Relaxed structures: Ge3Si3N8

In Ge3Si3N8, every Ge atom was replaced by Zr, Hf or Pb. Each began in the structure of Ge3Si3N8, and the atoms and the lattice relaxed within its symmetry.

Pb3Si3N8 (P-6), unstable to distortion according to a learned potential, relaxed in PBEsol (VASP):
{"group": "P-6", "cell": {"a": 8.339, "c": 3.189}, "sites": [["N", "1c", "1/3", "2/3", 0], ["N", "1f", "2/3", "1/3", 0.5], ["N", "3j", 0.0377, 0.2754, 0], ["N", "3k", 0.0446, 0.6515, 0.5], ["Pb", "3k", 0.3797, 0.1401, 0.5], ["Si", "3j", 0.1617, 0.728, 0]]}

Zr3Si3N8 (P-6), held on the lattice of Ge3Si3N8, relaxed in PBEsol (VASP):
{"group": "P-6", "cell": {"a": 7.833, "c": 2.994}, "sites": [["N", "1c", "1/3", "2/3", 0], ["N", "1f", "2/3", "1/3", 0.5], ["N", "3j", 0.045, 0.2751, 0], ["N", "3k", 0.0158, 0.6116, 0.5], ["Si", "3j", 0.1421, 0.7083, 0], ["Zr", "3k", 0.3896, 0.1256, 0.5]]}
